Relaxed structures: TiO2

In TiO2, one Ti atom in 9 was replaced by Al, Er or Yb. All runs used one cell of 27 atoms, in which the atoms and the lattice relaxed.

Al substituting for Ti in TiO2 (P6222), 1 in 9, spin-polarized, relaxed in PBEsol:
27
Lattice="-2.8314 -4.9239 6.2429 5.68 -0.0099 6.2429 -2.8509 4.9379 6.245" pbc="T T T"
Al -1.408 2.479 4.163
O -1.814 1.066 5.119
O 1.813 -1.045 5.247
Ti 2.861 0.02 6.266
O -1.815 -1.057 7.179
O -1.142 -3.948 7.283
O 3.925 -1.023 7.283
O 1.846 1.053 7.337
Ti -1.477 -2.466 8.277
Ti 1.445 2.456 8.412
O 2.85 -2.841 9.32
O -2.886 -2.716 9.326
O -0.013 -2.128 9.292
O -2.815 2.814 9.372
O 2.845 2.824 9.45
O 0.025 2.053 9.469
Ti 1.415 -2.456 10.348
Ti -1.422 2.457 10.464
O 1.788 -1 11.343
O 1.027 -3.84 11.44
O -3.798 -1.136 11.486
O -1.852 1.057 11.52
Ti 2.847 0.028 12.4
Ti -2.877 -0.041 12.535
O 1.832 1.077 13.475
O -1.826 -1.039 13.633
Ti 1.445 2.472 14.546

Er substituting for Ti in TiO2 (P6222), 1 in 9, spin-polarized, relaxed in PBEsol:
27
Lattice="-2.978 -4.9907 6.3303 5.8111 0.0837 6.3303 -2.8662 4.9644 6.3609" pbc="T T T"
Er -1.441 2.482 4.237
O 1.876 -0.997 5.064
O -2.076 1.031 5.525
Ti 2.829 -0.024 6.249
Ti -3.01 -0.069 6.578
O 1.709 1.042 7.176
O -0.819 -3.74 7.387
O 3.701 -1.13 7.387
O -1.838 -0.975 7.618
Ti 1.376 2.483 8.227
Ti -1.303 -2.433 8.545
O -0.105 2.225 9.241
O 2.796 2.741 9.28
O -2.719 -2.944 9.515
O -2.967 2.94 9.454
O 2.904 -2.777 9.71
O 0.069 -2.055 9.674
Ti -1.46 2.565 10.387
Ti 1.455 -2.483 10.748
O -1.782 1.151 11.461
O -3.946 -0.819 11.62
O 1.026 -3.975 11.681
O 1.837 -1.14 11.894
Ti -2.796 0.152 12.59
O -1.801 -1.04 13.518
O 1.72 1.023 13.959
Ti 1.357 2.526 14.886

Yb substituting for Ti in TiO2 (P6222), 1 in 9, spin-polarized, relaxed in PBEsol:
27
Lattice="-2.9744 -4.9952 6.3291 5.8132 0.0783 6.3291 -2.8746 4.9789 6.3619" pbc="T T T"
Yb -1.452 2.486 4.238
O 1.873 -0.985 5.057
O -2.068 1.014 5.53
Ti 2.827 -0.024 6.253
Ti -3.006 -0.069 6.58
O 1.714 1.045 7.182
O -0.836 -3.756 7.386
O 3.683 -1.147 7.386
O -1.842 -0.979 7.63
Ti 1.372 2.495 8.224
Ti -1.299 -2.444 8.551
O -0.11 2.241 9.245
O 2.779 2.766 9.274
O -2.97 2.964 9.438
O -2.712 -2.944 9.51
O 2.919 -2.796 9.715
O 0.081 -2.079 9.677
Ti -1.468 2.591 10.38
Ti 1.47 -2.498 10.753
O -1.799 1.179 11.457
O -3.945 -0.808 11.623
O 1.042 -3.985 11.695
O 1.846 -1.147 11.888
Ti -2.806 0.165 12.583
O -1.809 -1.037 13.503
O 1.723 1.031 13.952
Ti 1.353 2.53 14.881
